Relaxed structures: Sn3Ge5

One point defect at a time was put into Sn3Ge5: Sn vacancy (site 2 of 3); Sn vacancy (site 3 of 3). The perfect cell has 32 atoms. Its lattice was held, and the atoms relaxed.

Sn3Ge5 (P3m1), relaxed in PBEsol (GPAW):
{"group": "P3m1", "cell": {"a": 4.241, "c": 13.918}, "sites": [["Ge", "1a", 0, 0, 0.0866], ["Ge", "1a", 0, 0, 0.423], ["Ge", "1a", 0, 0, 0.5999], ["Ge", "1c", "2/3", "1/3", 0.6521], ["Ge", "1c", "2/3", "1/3", 0.8309], ["Sn", "1a", 0, 0, 0.8974], ["Sn", "1b", "1/3", "2/3", 0.1532], ["Sn", "1b", "1/3", "2/3", 0.3568]]}

A neutral Sn vacancy (site 2 of 3) in Sn3Ge5 (P3m1), 32-atom cell, relaxed in PBEsol (GPAW):
{"group": "P3m1", "cell": {"a": 8.481, "c": 13.918}, "sites": [["Ge", "1b", "1/3", "2/3", 0.0894], ["Ge", "1b", "1/3", "2/3", 0.4176], ["Ge", "1b", "1/3", "2/3", 0.5957], ["Ge", "1c", "2/3", "1/3", 0.6421], ["Ge", "1c", "2/3", "1/3", 0.8268], ["Ge", "3d", 0.1656, 0.3313, 0.6496], ["Ge", "3d", 0.1657, 0.3313, 0.8296], ["Ge", "3d", 0.2689, 0.1344, 0.4082], ["Ge", "3d", 0.3213, 0.1607, 0.0937], ["Ge", "3d", 0.3284, 0.1642, 0.588], ["Sn", "1a", 0, 0, 0.1888], ["Sn", "1b", "1/3", "2/3", 0.8996], ["Sn", "3d", 0.3333, 0.1666, 0.9023], ["Sn", "3d", 0.501, 0.0021, 0.1586], ["Sn", "3d", 0.5066, 0.0132, 0.3645]]}

A neutral Sn vacancy (site 3 of 3) in Sn3Ge5 (P3m1), 32-atom cell, relaxed in PBEsol (GPAW):
{"group": "P3m1", "cell": {"a": 8.481, "c": 13.918}, "sites": [["Ge", "1b", "1/3", "2/3", 0.0924], ["Ge", "1b", "1/3", "2/3", 0.4211], ["Ge", "1b", "1/3", "2/3", 0.5988], ["Ge", "1c", "2/3", "1/3", 0.6526], ["Ge", "1c", "2/3", "1/3", 0.8371], ["Ge", "3d", 0.1647, 0.3294, 0.8324], ["Ge", "3d", 0.166, 0.3321, 0.6525], ["Ge", "3d", 0.2648, 0.1324, 0.1039], ["Ge", "3d", 0.3227, 0.1614, 0.4168], ["Ge", "3d", 0.3309, 0.1655, 0.5961], ["Sn", "1a", 0, 0, 0.3214], ["Sn", "1b", "1/3", "2/3", 0.9013], ["Sn", "3d", 0.3305, 0.1652, 0.911], ["Sn", "3d", 0.5005, 0.0011, 0.3504], ["Sn", "3d", 0.5072, 0.0143, 0.1441]]}
